Relaxed structures: Pt3Te4

In Pt3Te4, one Pt atom in 12 (next to 3 Pt and 3 Te) was replaced by Sc, Zr or Re. All runs used one cell of 28 atoms, in which the atoms and the lattice relaxed.

Pt3Te4 (R-3m), relaxed in vdW-DF2 (VASP):
{"group": "R-3m", "cell": {"a": 4.152, "c": 39.38}, "sites": [["Pt", "3a", 0, 0, 0], ["Pt", "6c", 0, 0, 0.1466], ["Te", "6c", 0, 0, 0.2964], ["Te", "6c", 0, 0, 0.4473]]}

Sc substituting for Pt (next to 3 Pt and 3 Te) in Pt3Te4 (R-3m), 1 in 12, relaxed in r2SCAN (our DFT code):
{"group": "R3m", "cell": {"a": 8.063, "c": 37.015}, "sites": [["Pt", "3a", 0, 0, 0.1483], ["Pt", "3a", 0, 0, 0.9997], ["Pt", "9b", 0.0138, 0.5069, 0.1453], ["Pt", "9b", 0.1669, 0.3339, 0.1866], ["Pt", "9b", 0.1671, 0.3341, 0.334], ["Sc", "3a", 0, 0, 0.8452], ["Te", "3a", 0, 0, 0.2973], ["Te", "3a", 0, 0, 0.4401], ["Te", "3a", 0, 0, 0.5515], ["Te", "3a", 0, 0, 0.7048], ["Te", "9b", 0.0007, 0.5003, 0.7039], ["Te", "9b", 0.0016, 0.5008, 0.2966], ["Te", "9b", 0.1672, 0.3344, 0.7823], ["Te", "9b", 0.1716, 0.3432, 0.8889]]}

Sc substituting for Pt (next to 3 Pt and 3 Te) in Pt3Te4 (R-3m), 1 in 12, relaxed in PBEsol (our DFT code):
{"group": "R3m", "cell": {"a": 8.03, "c": 35.327}, "sites": [["Pt", "3a", 0, 0, 0.148], ["Pt", "3a", 0, 0, 0.9994], ["Pt", "9b", 0.0131, 0.5066, 0.1455], ["Pt", "9b", 0.1669, 0.3337, 0.1873], ["Pt", "9b", 0.1673, 0.3346, 0.3339], ["Sc", "3a", 0, 0, 0.8447], ["Te", "3a", 0, 0, 0.2957], ["Te", "3a", 0, 0, 0.4385], ["Te", "3a", 0, 0, 0.5541], ["Te", "3a", 0, 0, 0.7063], ["Te", "9b", 0.001, 0.5005, 0.7051], ["Te", "9b", 0.002, 0.501, 0.295], ["Te", "9b", 0.1673, 0.3346, 0.7803], ["Te", "9b", 0.1705, 0.3411, 0.8907]]}

Sc substituting for Pt (next to 3 Pt and 3 Te) in Pt3Te4 (R-3m), 1 in 12, relaxed in vdW-DF2 (VASP):
{"group": "R3m", "cell": {"a": 8.348, "c": 39.374}, "sites": [["Pt", "3a", 0, 0, 0.1483], ["Pt", "3a", 0, 0, 0.9999], ["Pt", "9b", 0.0088, 0.5044, 0.1457], ["Pt", "9b", 0.1668, 0.3336, 0.3339], ["Pt", "9b", 0.1672, 0.3345, 0.1868], ["Sc", "3a", 0, 0, 0.8452], ["Te", "3a", 0, 0, 0.2976], ["Te", "3a", 0, 0, 0.4409], ["Te", "3a", 0, 0, 0.5518], ["Te", "3a", 0, 0, 0.7042], ["Te", "9b", 0.0006, 0.5003, 0.7037], ["Te", "9b", 0.0013, 0.5006, 0.2969], ["Te", "9b", 0.1673, 0.3346, 0.7821], ["Te", "9b", 0.1693, 0.3386, 0.8882]]}

Sc substituting for Pt (next to 3 Pt and 3 Te) in Pt3Te4 (R-3m), 1 in 12, relaxed in HSE06 (our DFT code):
{"group": "R3m", "cell": {"a": 8.059, "c": 36.286}, "sites": [["Pt", "3a", 0, 0, 0.0003], ["Pt", "3a", 0, 0, 0.8518], ["Pt", "9b", 0.0008, 0.5004, 0.147], ["Pt", "9b", 0.001, 0.5005, 0.9992], ["Pt", "9b", 0.1732, 0.3465, 0.1882], ["Sc", "3a", 0, 0, 0.1541], ["Te", "3a", 0, 0, 0.295], ["Te", "3a", 0, 0, 0.4484], ["Te", "3a", 0, 0, 0.5597], ["Te", "3a", 0, 0, 0.7027], ["Te", "9b", 0.001, 0.5005, 0.5511], ["Te", "9b", 0.0118, 0.5059, 0.4444], ["Te", "9b", 0.167, 0.334, 0.6293], ["Te", "9b", 0.1675, 0.335, 0.0368]]}

Zr substituting for Pt (next to 3 Pt and 3 Te) in Pt3Te4 (R-3m), 1 in 12, relaxed in r2SCAN (our DFT code):
{"group": "R3m", "cell": {"a": 8.046, "c": 37.457}, "sites": [["Pt", "3a", 0, 0, 0.0002], ["Pt", "3a", 0, 0, 0.8515], ["Pt", "9b", 0.0004, 0.5002, 0.1465], ["Pt", "9b", 0.0006, 0.5003, 0.9993], ["Pt", "9b", 0.1732, 0.3463, 0.1874], ["Te", "3a", 0, 0, 0.2955], ["Te", "3a", 0, 0, 0.4486], ["Te", "3a", 0, 0, 0.5605], ["Te", "3a", 0, 0, 0.7023], ["Te", "9b", 0.004, 0.502, 0.5514], ["Te", "9b", 0.0076, 0.5038, 0.4444], ["Te", "9b", 0.167, 0.334, 0.6296], ["Te", "9b", 0.1673, 0.3347, 0.0363], ["Zr", "3a", 0, 0, 0.1567]]}

Zr substituting for Pt (next to 3 Pt and 3 Te) in Pt3Te4 (R-3m), 1 in 12, relaxed in PBEsol (our DFT code):
{"group": "R3m", "cell": {"a": 8.017, "c": 35.635}, "sites": [["Pt", "3a", 0, 0, 0.0005], ["Pt", "3a", 0, 0, 0.8517], ["Pt", "9b", 0.0004, 0.5002, 0.1457], ["Pt", "9b", 0.0011, 0.5006, 0.9994], ["Pt", "9b", 0.1733, 0.3467, 0.1874], ["Te", "3a", 0, 0, 0.294], ["Te", "3a", 0, 0, 0.4457], ["Te", "3a", 0, 0, 0.562], ["Te", "3a", 0, 0, 0.704], ["Te", "9b", 0.0044, 0.5022, 0.5535], ["Te", "9b", 0.0054, 0.5027, 0.4425], ["Te", "9b", 0.1672, 0.3345, 0.6285], ["Te", "9b", 0.1675, 0.3351, 0.0381], ["Zr", "3a", 0, 0, 0.1572]]}

Zr substituting for Pt (next to 3 Pt and 3 Te) in Pt3Te4 (R-3m), 1 in 12, relaxed in vdW-DF2 (VASP):
{"group": "R3m", "cell": {"a": 8.333, "c": 39.733}, "sites": [["Pt", "3a", 0, 0, 0], ["Pt", "3a", 0, 0, 0.1482], ["Pt", "9b", 0.0078, 0.5039, 0.1465], ["Pt", "9b", 0.1668, 0.3335, 0.334], ["Pt", "9b", 0.1673, 0.3347, 0.1869], ["Te", "3a", 0, 0, 0.2979], ["Te", "3a", 0, 0, 0.4401], ["Te", "3a", 0, 0, 0.5518], ["Te", "3a", 0, 0, 0.704], ["Te", "9b", 0.0007, 0.5003, 0.7036], ["Te", "9b", 0.001, 0.5005, 0.2973], ["Te", "9b", 0.1682, 0.3365, 0.8883], ["Te", "9b", 0.1687, 0.3374, 0.7817], ["Zr", "3a", 0, 0, 0.8433]]}

Zr substituting for Pt (next to 3 Pt and 3 Te) in Pt3Te4 (R-3m), 1 in 12, relaxed in HSE06 (our DFT code):
{"group": "R3m", "cell": {"a": 8.036, "c": 36.671}, "sites": [["Pt", "3a", 0, 0, 0.1485], ["Pt", "3a", 0, 0, 0.9997], ["Pt", "9b", 0.0132, 0.5066, 0.1458], ["Pt", "9b", 0.1668, 0.3336, 0.1869], ["Pt", "9b", 0.167, 0.3341, 0.3341], ["Te", "3a", 0, 0, 0.2975], ["Te", "3a", 0, 0, 0.4394], ["Te", "3a", 0, 0, 0.5516], ["Te", "3a", 0, 0, 0.7047], ["Te", "9b", 0.0008, 0.5004, 0.7038], ["Te", "9b", 0.0014, 0.5007, 0.2968], ["Te", "9b", 0.1687, 0.3373, 0.7818], ["Te", "9b", 0.1707, 0.3413, 0.8892], ["Zr", "3a", 0, 0, 0.8436]]}

Re substituting for Pt (next to 3 Pt and 3 Te) in Pt3Te4 (R-3m), 1 in 12, relaxed in r2SCAN (our DFT code):
{"group": "R3m", "cell": {"a": 8.028, "c": 37.247}, "sites": [["Pt", "3a", 0, 0, 0.0001], ["Pt", "3a", 0, 0, 0.149], ["Pt", "9b", 0.0006, 0.5003, 0.0003], ["Pt", "9b", 0.011, 0.5055, 0.1489], ["Pt", "9b", 0.1681, 0.3362, 0.1879], ["Re", "3a", 0, 0, 0.838], ["Te", "3a", 0, 0, 0.2966], ["Te", "3a", 0, 0, 0.4439], ["Te", "3a", 0, 0, 0.5546], ["Te", "3a", 0, 0, 0.7039], ["Te", "9b", 0.0012, 0.5006, 0.7039], ["Te", "9b", 0.0161, 0.5081, 0.5515], ["Te", "9b", 0.1669, 0.3338, 0.6299], ["Te", "9b", 0.1678, 0.3357, 0.7822]]}

Re substituting for Pt (next to 3 Pt and 3 Te) in Pt3Te4 (R-3m), 1 in 12, relaxed in PBEsol (our DFT code):
{"group": "R3m", "cell": {"a": 8.009, "c": 35.18}, "sites": [["Pt", "3a", 0, 0, 0.0003], ["Pt", "3a", 0, 0, 0.1486], ["Pt", "9b", 0.001, 0.5005, 0.0002], ["Pt", "9b", 0.0101, 0.5051, 0.1482], ["Pt", "9b", 0.1677, 0.3355, 0.1885], ["Re", "3a", 0, 0, 0.8388], ["Te", "3a", 0, 0, 0.2947], ["Te", "3a", 0, 0, 0.4419], ["Te", "3a", 0, 0, 0.5569], ["Te", "3a", 0, 0, 0.7055], ["Te", "9b", 0.0007, 0.5003, 0.7057], ["Te", "9b", 0.0162, 0.5081, 0.5538], ["Te", "9b", 0.1673, 0.3346, 0.6282], ["Te", "9b", 0.168, 0.336, 0.7797]]}

Re substituting for Pt (next to 3 Pt and 3 Te) in Pt3Te4 (R-3m), 1 in 12, relaxed in vdW-DF2 (VASP):
{"group": "R3m", "cell": {"a": 8.303, "c": 39.653}, "sites": [["Pt", "3a", 0, 0, 0.8518], ["Pt", "3a", 0, 0, 0.9997], ["Pt", "9b", 0.0028, 0.5014, 0.1456], ["Pt", "9b", 0.1669, 0.3338, 0.333], ["Pt", "9b", 0.1695, 0.3391, 0.1841], ["Re", "3a", 0, 0, 0.1615], ["Te", "3a", 0, 0, 0.2963], ["Te", "3a", 0, 0, 0.4457], ["Te", "3a", 0, 0, 0.5555], ["Te", "3a", 0, 0, 0.703], ["Te", "9b", 0.0006, 0.5003, 0.703], ["Te", "9b", 0.0038, 0.5019, 0.5517], ["Te", "9b", 0.1672, 0.3344, 0.6296], ["Te", "9b", 0.1746, 0.3492, 0.7818]]}

Re substituting for Pt (next to 3 Pt and 3 Te) in Pt3Te4 (R-3m), 1 in 12, relaxed in HSE06 (our DFT code):
{"group": "R3m", "cell": {"a": 8.024, "c": 36.394}, "sites": [["Pt", "3a", 0, 0, 0.8507], ["Pt", "3a", 0, 0, 0], ["Pt", "9b", 0.0024, 0.5012, 0.1452], ["Pt", "9b", 0.167, 0.3341, 0.3331], ["Pt", "9b", 0.1733, 0.3466, 0.1846], ["Re", "3a", 0, 0, 0.1625], ["Te", "3a", 0, 0, 0.2959], ["Te", "3a", 0, 0, 0.4452], ["Te", "3a", 0, 0, 0.5563], ["Te", "3a", 0, 0, 0.7037], ["Te", "9b", 0.0006, 0.5003, 0.7037], ["Te", "9b", 0.0009, 0.5004, 0.5509], ["Te", "9b", 0.1672, 0.3343, 0.6293], ["Te", "9b", 0.1754, 0.3507, 0.7817]]}
